Relaxed structures: Hf4C3O

In Hf4C3O, one C atom in 12 (site 1 of 2) was replaced by B, N or Si. All runs used one cell of 32 atoms, in which the atoms and the lattice relaxed.

Hf4C3O (Cmmm), relaxed in HSE06:
{"group": "Cmmm", "cell": {"a": 6.55, "b": 9.218, "c": 3.26}, "sites": [["C", "2c", 0, 0.5, 0.5], ["C", "4e", 0.25, 0.25, 0], ["Hf", "4g", 0.2374, 0.5, 0], ["Hf", "4j", 0, 0.2538, 0.5], ["O", "2d", 0, 0, 0.5]]}

B substituting for C (site 1 of 2) in Hf4C3O (Cmmm), 1 in 12, relaxed in r2SCAN:
{"group": "Immm", "cell": {"a": 6.563, "b": 9.243, "c": 13.084}, "sites": [["B", "2d", 0, 0.5, 0], ["C", "2b", 0, 0.5, 0.5], ["C", "4j", 0, 0.5, 0.2507], ["C", "16o", 0.2491, 0.251, 0.3745], ["Hf", "4g", 0, 0.2518, 0], ["Hf", "4h", 0, 0.2538, 0.5], ["Hf", "8l", 0, 0.2542, 0.2498], ["Hf", "8m", 0.2371, 0.5, 0.375], ["Hf", "8m", 0.2401, 0.5, 0.1255], ["O", "2a", 0, 0, 0], ["O", "2c", 0, 0, 0.5], ["O", "4i", 0, 0, 0.2476]]}

B substituting for C (site 1 of 2) in Hf4C3O (Cmmm), 1 in 12, relaxed in PBEsol:
{"group": "Immm", "cell": {"a": 6.516, "b": 9.184, "c": 13.007}, "sites": [["B", "2d", 0, 0.5, 0], ["C", "2b", 0, 0.5, 0.5], ["C", "4j", 0, 0.5, 0.2506], ["C", "16o", 0.2492, 0.2508, 0.3746], ["Hf", "4g", 0, 0.251, 0], ["Hf", "4h", 0, 0.2534, 0.5], ["Hf", "8l", 0, 0.2539, 0.2498], ["Hf", "8m", 0.2381, 0.5, 0.3751], ["Hf", "8m", 0.2417, 0.5, 0.1259], ["O", "2a", 0, 0, 0], ["O", "2c", 0, 0, 0.5], ["O", "4i", 0, 0, 0.2478]]}

B substituting for C (site 1 of 2) in Hf4C3O (Cmmm), 1 in 12, relaxed in HSE06:
{"group": "Immm", "cell": {"a": 6.561, "b": 9.242, "c": 13.084}, "sites": [["B", "2d", 0, 0.5, 0], ["C", "2b", 0, 0.5, 0.5], ["C", "4j", 0, 0.5, 0.2507], ["C", "16o", 0.2491, 0.251, 0.3745], ["Hf", "4g", 0, 0.2517, 0], ["Hf", "4h", 0, 0.2539, 0.5], ["Hf", "8l", 0, 0.2543, 0.2499], ["Hf", "8m", 0.2373, 0.5, 0.375], ["Hf", "8m", 0.2405, 0.5, 0.1255], ["O", "2a", 0, 0, 0], ["O", "2c", 0, 0, 0.5], ["O", "4i", 0, 0, 0.2477]]}

N substituting for C (site 1 of 2) in Hf4C3O (Cmmm), 1 in 12, relaxed in r2SCAN:
{"group": "Immm", "cell": {"a": 6.542, "b": 9.201, "c": 13.02}, "sites": [["C", "2b", 0, 0.5, 0.5], ["C", "4j", 0, 0.5, 0.2495], ["C", "16o", 0.2492, 0.2508, 0.1244], ["Hf", "4g", 0, 0.2523, 0], ["Hf", "4h", 0, 0.2539, 0.5], ["Hf", "8l", 0, 0.2544, 0.2502], ["Hf", "8m", 0.2368, 0.5, 0.3746], ["Hf", "8m", 0.2373, 0.5, 0.1261], ["N", "2d", 0, 0.5, 0], ["O", "2a", 0, 0, 0], ["O", "2c", 0, 0, 0.5], ["O", "4i", 0, 0, 0.2529]]}

N substituting for C (site 1 of 2) in Hf4C3O (Cmmm), 1 in 12, relaxed in PBEsol:
{"group": "Immm", "cell": {"a": 6.498, "b": 9.145, "c": 12.941}, "sites": [["C", "2b", 0, 0.5, 0.5], ["C", "4j", 0, 0.5, 0.2495], ["C", "16o", 0.2494, 0.2507, 0.1245], ["Hf", "4g", 0, 0.2521, 0], ["Hf", "4h", 0, 0.2535, 0.5], ["Hf", "8l", 0, 0.2539, 0.2502], ["Hf", "8m", 0.2381, 0.5, 0.3747], ["Hf", "8m", 0.2382, 0.5, 0.1256], ["N", "2d", 0, 0.5, 0], ["O", "2a", 0, 0, 0], ["O", "2c", 0, 0, 0.5], ["O", "4i", 0, 0, 0.2528]]}

N substituting for C (site 1 of 2) in Hf4C3O (Cmmm), 1 in 12, relaxed in HSE06:
{"group": "Immm", "cell": {"a": 6.54, "b": 9.198, "c": 13.016}, "sites": [["C", "2b", 0, 0.5, 0.5], ["C", "4j", 0, 0.5, 0.2495], ["C", "16o", 0.2492, 0.2509, 0.1244], ["Hf", "4g", 0, 0.2522, 0], ["Hf", "4h", 0, 0.2539, 0.5], ["Hf", "8l", 0, 0.2545, 0.2502], ["Hf", "8m", 0.2371, 0.5, 0.3745], ["Hf", "8m", 0.2375, 0.5, 0.1261], ["N", "2d", 0, 0.5, 0], ["O", "2a", 0, 0, 0], ["O", "2c", 0, 0, 0.5], ["O", "4i", 0, 0, 0.2529]]}

Si substituting for C (site 1 of 2) in Hf4C3O (Cmmm), 1 in 12, relaxed in r2SCAN:
{"group": "Immm", "cell": {"a": 6.608, "b": 9.311, "c": 13.211}, "sites": [["C", "2b", 0, 0.5, 0.5], ["C", "4j", 0, 0.5, 0.2517], ["C", "16o", 0.2482, 0.2516, 0.3742], ["Hf", "4g", 0, 0.2383, 0], ["Hf", "4h", 0, 0.2532, 0.5], ["Hf", "8l", 0, 0.2561, 0.2502], ["Hf", "8m", 0.2333, 0.5, 0.3749], ["Hf", "8m", 0.249, 0, 0.3655], ["O", "2a", 0, 0, 0], ["O", "2c", 0, 0, 0.5], ["O", "4i", 0, 0, 0.2445], ["Si", "2d", 0, 0.5, 0]]}

Si substituting for C (site 1 of 2) in Hf4C3O (Cmmm), 1 in 12, relaxed in PBEsol:
{"group": "Immm", "cell": {"a": 6.56, "b": 9.251, "c": 13.133}, "sites": [["C", "2b", 0, 0.5, 0.5], ["C", "4j", 0, 0.5, 0.2516], ["C", "16o", 0.2484, 0.2514, 0.3744], ["Hf", "4g", 0, 0.2374, 0], ["Hf", "4h", 0, 0.2529, 0.5], ["Hf", "8l", 0, 0.2557, 0.25], ["Hf", "8m", 0.2344, 0.5, 0.3749], ["Hf", "8m", 0.247, 0, 0.3651], ["O", "2a", 0, 0, 0], ["O", "2c", 0, 0, 0.5], ["O", "4i", 0, 0, 0.2439], ["Si", "2d", 0, 0.5, 0]]}

Si substituting for C (site 1 of 2) in Hf4C3O (Cmmm), 1 in 12, relaxed in HSE06:
{"group": "Immm", "cell": {"a": 6.606, "b": 9.309, "c": 13.21}, "sites": [["C", "2b", 0, 0.5, 0.5], ["C", "4j", 0, 0.5, 0.2516], ["C", "16o", 0.2482, 0.2516, 0.3743], ["Hf", "4g", 0, 0.238, 0], ["Hf", "4h", 0, 0.2533, 0.5], ["Hf", "8l", 0, 0.2562, 0.2502], ["Hf", "8m", 0.2334, 0.5, 0.3748], ["Hf", "8m", 0.2487, 0, 0.3654], ["O", "2a", 0, 0, 0], ["O", "2c", 0, 0, 0.5], ["O", "4i", 0, 0, 0.2447], ["Si", "2d", 0, 0.5, 0]]}
